Relaxed structures: Pt2Si

The amount of Ge in Pt2Si was varied, by putting it in place of one Si atom (site 1 of 2) in cells of 54, 27 and 18 atoms. In each cell the atoms and the lattice relaxed.

Pt2Si (P-62m), relaxed in PBEsol:
{"group": "P-62m", "cell": {"a": 6.488, "c": 3.547}, "sites": [["Pt", "3f", 0, 0.382, 0], ["Pt", "3g", 0, 0.7235, 0.5], ["Si", "1a", 0, 0, 0], ["Si", "2d", "1/3", "2/3", 0.5]]}

Pt2Si (P-62m), relaxed in HISS:
{"group": "P-62m", "cell": {"a": 6.43, "c": 3.579}, "sites": [["Pt", "3f", 0, 0.385, 0], ["Pt", "3g", 0, 0.7264, 0.5], ["Si", "1a", 0, 0, 0], ["Si", "2d", "1/3", "2/3", 0.5]]}

Pt2Si (P-62m), relaxed in HSE06:
{"group": "P-62m", "cell": {"a": 6.466, "c": 3.58}, "sites": [["Pt", "3f", 0, 0.3837, 0], ["Pt", "3g", 0, 0.7252, 0.5], ["Si", "1a", 0, 0, 0], ["Si", "2d", "1/3", "2/3", 0.5]]}

Ge substituting for Si (site 1 of 2) in Pt2Si (P-62m), 5.56% Ge, relaxed in PBEsol:
{"group": "R3m", "cell": {"a": 11.275, "c": 21.223}, "sites": [["Ge", "3a", 0, 0, 0.0001], ["Pt", "9b", 0.0751, 0.5376, 0.6666], ["Pt", "9b", 0.0783, 0.5392, 0], ["Pt", "9b", 0.0784, 0.5392, 0.8329], ["Pt", "9b", 0.08, 0.54, 0.5012], ["Pt", "9b", 0.0801, 0.54, 0.1661], ["Pt", "9b", 0.0803, 0.5402, 0.3337], ["Pt", "9b", 0.1826, 0.0913, 0.2496], ["Pt", "9b", 0.1837, 0.0918, 0.4164], ["Pt", "9b", 0.184, 0.092, 0.7506], ["Pt", "9b", 0.1847, 0.0924, 0.5833], ["Pt", "9b", 0.19, 0.095, 0.0844], ["Pt", "9b", 0.1904, 0.0952, 0.9162], ["Si", "3a", 0, 0, 0.165], ["Si", "3a", 0, 0, 0.3333], ["Si", "3a", 0, 0, 0.5003], ["Si", "3a", 0, 0, 0.6669], ["Si", "3a", 0, 0, 0.835], ["Si", "18c", 0.0007, 0.3352, 0.083], ["Si", "18c", 0.0007, 0.332, 0.2497]]}

Ge substituting for Si (site 1 of 2) in Pt2Si (P-62m), 5.56% Ge, relaxed in r2SCAN (doubtful: the cells may differ in a second way, such as a distortion that only some of them made, so their differences needn't come from the stated change):
{"group": "R3m", "cell": {"a": 11.241, "c": 21.793}, "sites": [["Ge", "3a", 0, 0, 0.0021], ["Pt", "9b", 0.0759, 0.5379, 0.6695], ["Pt", "9b", 0.0799, 0.54, 0.8357], ["Pt", "9b", 0.0801, 0.5401, 0.0025], ["Pt", "9b", 0.0815, 0.5407, 0.1692], ["Pt", "9b", 0.0815, 0.5408, 0.3366], ["Pt", "9b", 0.0817, 0.5409, 0.5038], ["Pt", "9b", 0.1845, 0.0922, 0.2525], ["Pt", "9b", 0.1847, 0.0924, 0.4195], ["Pt", "9b", 0.1858, 0.0929, 0.5864], ["Pt", "9b", 0.1861, 0.0931, 0.7534], ["Pt", "9b", 0.1909, 0.0955, 0.0874], ["Pt", "9b", 0.1914, 0.0957, 0.9192], ["Si", "3a", 0, 0, 0.1673], ["Si", "3a", 0, 0, 0.3351], ["Si", "3a", 0, 0, 0.5022], ["Si", "3a", 0, 0, 0.6691], ["Si", "3a", 0, 0, 0.8364], ["Si", "18c", 0.0008, 0.3349, 0.0733], ["Si", "18c", 0.0008, 0.335, 0.9067]]}

Ge substituting for Si (site 1 of 2) in Pt2Si (P-62m), 5.56% Ge, relaxed in HISS:
{"group": "R3m", "cell": {"a": 11.165, "c": 21.454}, "sites": [["Ge", "3a", 0, 0, 0], ["Pt", "9b", 0.0734, 0.5367, 0.6667], ["Pt", "9b", 0.0764, 0.5382, 0.8333], ["Pt", "9b", 0.0768, 0.5384, 0], ["Pt", "9b", 0.0777, 0.5389, 0.3337], ["Pt", "9b", 0.0779, 0.5389, 0.5008], ["Pt", "9b", 0.078, 0.539, 0.1662], ["Pt", "9b", 0.1815, 0.0907, 0.2498], ["Pt", "9b", 0.182, 0.091, 0.4166], ["Pt", "9b", 0.1825, 0.0912, 0.7503], ["Pt", "9b", 0.1826, 0.0913, 0.5835], ["Pt", "9b", 0.1867, 0.0933, 0.0846], ["Pt", "9b", 0.1872, 0.0936, 0.916], ["Si", "3a", 0, 0, 0.1659], ["Si", "3a", 0, 0, 0.3333], ["Si", "3a", 0, 0, 0.5002], ["Si", "3a", 0, 0, 0.667], ["Si", "3a", 0, 0, 0.8342], ["Si", "18c", 0.0005, 0.3347, 0.083], ["Si", "18c", 0.0007, 0.3326, 0.2496]]}

Ge substituting for Si (site 1 of 2) in Pt2Si (P-62m), 5.56% Ge, relaxed in HSE06:
{"group": "R3m", "cell": {"a": 11.227, "c": 21.464}, "sites": [["Ge", "3a", 0, 0, 0.0001], ["Pt", "9b", 0.074, 0.537, 0.6667], ["Pt", "9b", 0.0772, 0.5386, 0.8332], ["Pt", "9b", 0.0775, 0.5387, 0], ["Pt", "9b", 0.0788, 0.5394, 0.3337], ["Pt", "9b", 0.0788, 0.5394, 0.501], ["Pt", "9b", 0.0789, 0.5395, 0.1662], ["Pt", "9b", 0.182, 0.091, 0.2497], ["Pt", "9b", 0.1827, 0.0913, 0.4165], ["Pt", "9b", 0.1831, 0.0916, 0.7504], ["Pt", "9b", 0.1834, 0.0917, 0.5834], ["Pt", "9b", 0.1879, 0.094, 0.0846], ["Pt", "9b", 0.1885, 0.0942, 0.9161], ["Si", "3a", 0, 0, 0.1657], ["Si", "3a", 0, 0, 0.3333], ["Si", "3a", 0, 0, 0.5002], ["Si", "3a", 0, 0, 0.667], ["Si", "3a", 0, 0, 0.8345], ["Si", "18c", 0.0006, 0.3349, 0.0829], ["Si", "18c", 0.0007, 0.3324, 0.2495]]}

Ge substituting for Si (site 1 of 2) in Pt2Si (P-62m), 11.1% Ge, relaxed in PBEsol:
{"group": "R3m", "cell": {"a": 11.301, "c": 10.608}, "sites": [["Ge", "3a", 0, 0, 0.9984], ["Pt", "9b", 0.0762, 0.5381, 0.6671], ["Pt", "9b", 0.0796, 0.5398, 0.9969], ["Pt", "9b", 0.0798, 0.5399, 0.3329], ["Pt", "9b", 0.182, 0.091, 0.4988], ["Pt", "9b", 0.1892, 0.0946, 0.1671], ["Pt", "9b", 0.1902, 0.0951, 0.8303], ["Si", "3a", 0, 0, 0.3297], ["Si", "3a", 0, 0, 0.669], ["Si", "18c", 0.0025, 0.3345, 0.1706]]}

Ge substituting for Si (site 1 of 2) in Pt2Si (P-62m), 11.1% Ge, relaxed in r2SCAN (doubtful: the cells may differ in a second way, such as a distortion that only some of them made, so their differences needn't come from the stated change):
{"group": "R3m", "cell": {"a": 11.268, "c": 10.908}, "sites": [["Ge", "3a", 0, 0, 0.9943], ["Pt", "9b", 0.0771, 0.5385, 0.6609], ["Pt", "9b", 0.0814, 0.5407, 0.3271], ["Pt", "9b", 0.0819, 0.541, 0.9924], ["Pt", "9b", 0.1852, 0.0926, 0.4934], ["Pt", "9b", 0.1902, 0.0951, 0.1608], ["Pt", "9b", 0.1915, 0.0958, 0.8242], ["Si", "3a", 0, 0, 0.3274], ["Si", "3a", 0, 0, 0.6641], ["Si", "18c", 0.0015, 0.334, 0.1896]]}

Ge substituting for Si (site 1 of 2) in Pt2Si (P-62m), 11.1% Ge, relaxed in HISS:
{"group": "R3m", "cell": {"a": 11.201, "c": 10.704}, "sites": [["Ge", "3a", 0, 0, 0.999], ["Pt", "9b", 0.0745, 0.5372, 0.6672], ["Pt", "9b", 0.0773, 0.5387, 0.3327], ["Pt", "9b", 0.0779, 0.539, 0.9982], ["Pt", "9b", 0.1814, 0.0907, 0.4997], ["Pt", "9b", 0.1866, 0.0933, 0.1678], ["Pt", "9b", 0.1872, 0.0936, 0.8303], ["Si", "3a", 0, 0, 0.3315], ["Si", "3a", 0, 0, 0.6678], ["Si", "18c", 0.0017, 0.3342, 0.169]]}

Ge substituting for Si (site 1 of 2) in Pt2Si (P-62m), 11.1% Ge, relaxed in HSE06:
{"group": "R3m", "cell": {"a": 11.254, "c": 10.732}, "sites": [["Ge", "3a", 0, 0, 0.9982], ["Pt", "9b", 0.075, 0.5375, 0.6662], ["Pt", "9b", 0.0782, 0.5391, 0.3318], ["Pt", "9b", 0.0787, 0.5394, 0.997], ["Pt", "9b", 0.182, 0.091, 0.4986], ["Pt", "9b", 0.1875, 0.0938, 0.1667], ["Pt", "9b", 0.1882, 0.0941, 0.8293], ["Si", "3a", 0, 0, 0.3305], ["Si", "3a", 0, 0, 0.6673], ["Si", "18c", 0.0018, 0.3342, 0.1725]]}

Ge substituting for Si (site 1 of 2) in Pt2Si (P-62m), 16.7% Ge, relaxed in PBEsol:
{"group": "P31m", "cell": {"a": 6.528, "c": 7.096}, "sites": [["Ge", "1a", 0, 0, 0.0013], ["Pt", "3c", 0, 0.3787, 0.5015], ["Pt", "3c", 0, 0.3861, 0.0014], ["Pt", "3c", 0, 0.7174, 0.255], ["Pt", "3c", 0, 0.7176, 0.7481], ["Si", "1a", 0, 0, 0.5011], ["Si", "2b", "1/3", "2/3", 0.2445], ["Si", "2b", "1/3", "2/3", 0.7452]]}

Ge substituting for Si (site 1 of 2) in Pt2Si (P-62m), 16.7% Ge, relaxed in r2SCAN (doubtful: the cells may differ in a second way, such as a distortion that only some of them made, so their differences needn't come from the stated change):
{"group": "P31m", "cell": {"a": 6.506, "c": 7.324}, "sites": [["Ge", "1a", 0, 0, 0.0085], ["Pt", "3c", 0, 0.3751, 0.5111], ["Pt", "3c", 0, 0.3841, 0.0103], ["Pt", "3c", 0, 0.7134, 0.2651], ["Pt", "3c", 0, 0.714, 0.7588], ["Si", "1a", 0, 0, 0.5073], ["Si", "2b", "1/3", "2/3", 0.212], ["Si", "2b", "1/3", "2/3", 0.7122]]}

Ge substituting for Si (site 1 of 2) in Pt2Si (P-62m), 16.7% Ge, relaxed in HISS:
{"group": "P31m", "cell": {"a": 6.448, "c": 7.212}, "sites": [["Ge", "1a", 0, 0, 0.0008], ["Pt", "3c", 0, 0.383, 0.501], ["Pt", "3c", 0, 0.3898, 0.001], ["Pt", "3c", 0, 0.7218, 0.2543], ["Pt", "3c", 0, 0.7218, 0.7477], ["Si", "1a", 0, 0, 0.5007], ["Si", "2b", "1/3", "2/3", 0.2468], ["Si", "2b", "1/3", "2/3", 0.7464]]}

Ge substituting for Si (site 1 of 2) in Pt2Si (P-62m), 16.7% Ge, relaxed in HSE06:
{"group": "P31m", "cell": {"a": 6.487, "c": 7.214}, "sites": [["Ge", "1a", 0, 0, 0.0019], ["Pt", "3c", 0, 0.3811, 0.5025], ["Pt", "3c", 0, 0.3884, 0.0024], ["Pt", "3c", 0, 0.7199, 0.2559], ["Pt", "3c", 0, 0.72, 0.7491], ["Si", "1a", 0, 0, 0.5017], ["Si", "2b", "1/3", "2/3", 0.2418], ["Si", "2b", "1/3", "2/3", 0.7416]]}
